Relaxed structures: CuBr2

Sheets with different numbers of (001) layers were taken from layered CuBr2, stacked as in the bulk. Each sheet stands free in vacuum, and its atoms and in-plane lattice relaxed.

CuBr2 (C2/m), relaxed in rev-vdW-DF2 (Quantum ESPRESSO):
{"group": "C2/m", "cell": {"a": 7.191, "b": 3.484, "c": 6.768, "beta": 119.16}, "sites": [["Br", "4i", 0.0025, 0.5, 0.2499], ["Cu", "2a", 0, 0, 0]]}

CuBr2 (C2/m), relaxed in LDA (SIESTA) (doubtful: it relaxed to a cell whose proportions differ from the given one's by over 8%):
{"group": "C2/m", "cell": {"a": 6.619, "b": 3.469, "c": 6.539, "beta": 119.19}, "sites": [["Br", "4i", 0.245, 0, 0.7468], ["Cu", "2a", 0, 0, 0]]}

A sheet of CuBr2 (C2/m), 1 layer, relaxed in rev-vdW-DF2 (Quantum ESPRESSO):
3
Lattice="3.4358 0 0 -1.7179 3.6071 0 0 0 15.9588" pbc="T T F"
Br 0 2.813 6.479
Cu 0 0 7.979
Br 1.718 0.794 9.48

A sheet of CuBr2 (C2/m), 2 layers, relaxed in rev-vdW-DF2 (Quantum ESPRESSO):
6
Lattice="3.4731 0 0 -1.7366 3.5979 0 0 0 21.8801" pbc="T T F"
Br 0 2.884 6.488
Cu 0 0.084 7.96
Br 1.737 0.869 9.469
Br 1.737 2.408 12.411
Cu 0 3.193 13.921
Br 0 0.393 15.392

A sheet of CuBr2 (C2/m), 2 layers, relaxed in LDA (SIESTA):
6
Lattice="3.45 0 0 -1.725 3.3015 0 0 0 21.8801" pbc="T T F"
Br 0 2.26 6.663
Cu 1.725 3.192 8.07
Br 1.725 0.728 9.568
Br 1.725 2.279 12.313
Cu 0 3.117 13.811
Br 0 0.747 15.217

A sheet of CuBr2 (C2/m), 3 layers, relaxed in rev-vdW-DF2 (Quantum ESPRESSO):
9
Lattice="3.4669 0 0 -1.7335 3.5996 0 0 0 27.8014" pbc="T T F"
Br 0 2.857 6.425
Cu 0 0.056 7.905
Br 1.733 0.848 9.408
Br 1.733 2.485 12.411
Cu 0 3.279 13.901
Br 0 0.473 15.39
Br 0 2.11 18.394
Cu 1.733 2.902 19.896
Br 1.733 0.1 21.376

A sheet of CuBr2 (C2/m), 3 layers, relaxed in LDA (SIESTA):
9
Lattice="3.4478 0 0 -1.7239 3.3107 0 0 0 27.8014" pbc="T T F"
Br 0 2.058 6.737
Cu 1.724 2.99 8.153
Br 1.724 0.53 9.638
Br 1.724 2.147 12.447
Cu 0 3.015 13.901
Br 0 0.573 15.354
Br 0 2.19 18.163
Cu 1.724 3.041 19.648
Br 1.724 0.662 21.064
